Relaxed structures: GeSi5

One point defect at a time was put into GeSi5: Si vacancy (site 3 of 10); Si vacancy (site 4 of 10); Ge vacancy (site 2 of 2). The perfect cell has 48 atoms. Its lattice was held, and the atoms relaxed.

A neutral Si vacancy (site 3 of 10) in GeSi5 (P3m1), 48-atom cell, relaxed in PBE (GPAW):
{"group": "P3m1", "cell": {"a": 7.773, "c": 19.272}, "sites": [["Ge", "1a", 0, 0, 0.8136], ["Ge", "1c", "2/3", "1/3", 0.6457], ["Ge", "3d", 0.0024, 0.5012, 0.8139], ["Ge", "3d", 0.166, 0.332, 0.6436], ["Si", "1a", 0, 0, 0.0407], ["Si", "1a", 0, 0, 0.3455], ["Si", "1a", 0, 0, 0.4722], ["Si", "1a", 0, 0, 0.688], ["Si", "1c", "2/3", "1/3", 0.1903], ["Si", "1c", "2/3", "1/3", 0.3135], ["Si", "1c", "2/3", "1/3", 0.5193], ["Si", "1c", "2/3", "1/3", 0.8553], ["Si", "1c", "2/3", "1/3", 0.9786], ["Si", "3d", 0.0013, 0.5006, 0.6877], ["Si", "3d", 0.0036, 0.5018, 0.0155], ["Si", "3d", 0.1577, 0.3154, 0.9822], ["Si", "3d", 0.1654, 0.3307, 0.5169], ["Si", "3d", 0.166, 0.332, 0.8586], ["Si", "3d", 0.1709, 0.3418, 0.3124], ["Si", "3d", 0.2158, 0.4317, 0.1941], ["Si", "3d", 0.5004, 0.0009, 0.4787], ["Si", "3d", 0.5006, 0.0012, 0.3556], ["Si", "3d", 0.5078, 0.0155, 0.1378]]}

A neutral Si vacancy (site 4 of 10) in GeSi5 (P3m1), 48-atom cell, relaxed in PBE (GPAW):
{"group": "P3m1", "cell": {"a": 7.773, "c": 19.272}, "sites": [["Ge", "1a", 0, 0, 0.6393], ["Ge", "1b", "1/3", "2/3", 0.8159], ["Ge", "3d", 0.0009, 0.5005, 0.6462], ["Ge", "3d", 0.3319, 0.166, 0.8138], ["Si", "1a", 0, 0, 0.2052], ["Si", "1a", 0, 0, 0.5098], ["Si", "1a", 0, 0, 0.8584], ["Si", "1a", 0, 0, 0.9813], ["Si", "1b", "1/3", "2/3", 0.02], ["Si", "1b", "1/3", "2/3", 0.1435], ["Si", "1b", "1/3", "2/3", 0.3553], ["Si", "1b", "1/3", "2/3", 0.4786], ["Si", "1b", "1/3", "2/3", 0.69], ["Si", "3d", 0.0013, 0.5007, 0.5204], ["Si", "3d", 0.0155, 0.5077, 0.3028], ["Si", "3d", 0.3156, 0.1578, 0.1469], ["Si", "3d", 0.3303, 0.1652, 0.6875], ["Si", "3d", 0.3321, 0.1661, 0.023], ["Si", "3d", 0.342, 0.171, 0.4775], ["Si", "3d", 0.4319, 0.2159, 0.3591], ["Si", "3d", 0.5006, 0.0013, 0.8581], ["Si", "3d", 0.501, 0.0021, 0.9814], ["Si", "3d", 0.5018, 0.0036, 0.1804]]}

A neutral Ge vacancy (site 2 of 2) in GeSi5 (P3m1), 48-atom cell, spin-polarized, relaxed in PBE (GPAW):
{"group": "P3m1", "cell": {"a": 7.773, "c": 19.272}, "sites": [["Ge", "1c", "2/3", "1/3", 0.6435], ["Ge", "3d", 0.1613, 0.3226, 0.6482], ["Ge", "3d", 0.5011, 0.0021, 0.812], ["Si", "1a", 0, 0, 0.0211], ["Si", "1a", 0, 0, 0.1456], ["Si", "1a", 0, 0, 0.3524], ["Si", "1a", 0, 0, 0.4766], ["Si", "1a", 0, 0, 0.7064], ["Si", "1c", "2/3", "1/3", 0.1875], ["Si", "1c", "2/3", "1/3", 0.3127], ["Si", "1c", "2/3", "1/3", 0.5172], ["Si", "1c", "2/3", "1/3", 0.8577], ["Si", "1c", "2/3", "1/3", 0.981], ["Si", "3d", 0.0002, 0.5001, 0.6866], ["Si", "3d", 0.0008, 0.5004, 0.3537], ["Si", "3d", 0.0009, 0.5004, 0.0206], ["Si", "3d", 0.0013, 0.5007, 0.4786], ["Si", "3d", 0.1627, 0.3253, 0.8533], ["Si", "3d", 0.165, 0.33, 0.5198], ["Si", "3d", 0.1664, 0.3328, 0.9778], ["Si", "3d", 0.1669, 0.3338, 0.187], ["Si", "3d", 0.167, 0.3339, 0.3116], ["Si", "3d", 0.5002, 0.0005, 0.1454]]}
